Crystal record: InGa2Zn (P4/mmm)

This crystal was modelled from InGa2Sn (P4/mmm) by replacing Sn by Zn.

Our DFT code relaxed the cell in r2SCAN, with our DFT code's soft PAW datasets, plane waves to 500 eV, Gaussian smearing of 0.1 eV. A copy was also relaxed with the hybrid HSE06 (our DFT code), PBEsol (our DFT code) and OFR2 (VASP).

Computing times, on virtual CPUs of a shared AMD EPYC server
Method | k-points | One run
r2SCAN (our DFT code) | 7×7×12 | 34 s on 1 CPU
r2SCAN (VASP) | 7×7×12 | not given
PBEsol (our DFT code) | 7×7×12 | 24 s on 1 CPU
r2SCAN (our DFT code, second run) | 7×7×12 | 18 s on 1 CPU
OFR2 (VASP) | 7×7×12 | not given
HSE06 (our DFT code) | 6×6×10 | 56 s on 2 CPUs
One run is the wall time to compute the 4-atom cell from scratch, at fixed geometry with those k-points, plus any analysis of its bands, orbitals and charges, which differs between methods.

A machine-learned potential finds that this structure, once disturbed, distorts and gains at least 65 meV per atom. The Fermi velocity is from interpolated bands, which at times puts it 10 to 20% too low. HSE06 tends to make a metal's bands too wide and its moments too large, so a GGA is often nearer to measurement. OFR2 is an orbital-free form of r2SCAN, made for metals, which takes the density's Laplacian in place of the kinetic energy density. The density of states is a broadened average over interpolated bands, and can be 20% or more from the value at the Fermi level itself.

{"space_group": "P4/mmm (No. 123)", "abc_angstrom": [4.934, 4.934, 3.236], "angles": [90, 90, 90], "sites": [["Ga", "2e", 0, 0.5, 0.5], ["In", "1a", 0, 0, 0], ["Zn", "1c", 0.5, 0.5, 0]]}

At 0 K, r2SCAN finds it unstable, with imaginary vibration at the zone centre (down to 45i cm⁻¹). In r2SCAN it is unstable against its elements.

Property | r2SCAN | HSE06 | PBEsol | OFR2
Formation energy (eV/atom) | 0.201 | 0.131 | 0.125 | 0.181
Volume per atom (Å³) | 19.70 | 20.41 | 19.40 | 19.26
Density of states at E_F (states/eV per atom) | 0.38 | 0.32 | 0.40 | 0.40
Highest phonon at Γ (cm⁻¹) | 159 | 156 | 163 | n/a
Mean Fermi velocity (10⁵ m/s) | 13.1 | 13.6 | 12.3 | 12.3

It has no band gap in r2SCAN. It has none in HSE06 either. The machine-learned potential PET-OMat-S has no result, as it relaxes the parent to another structure.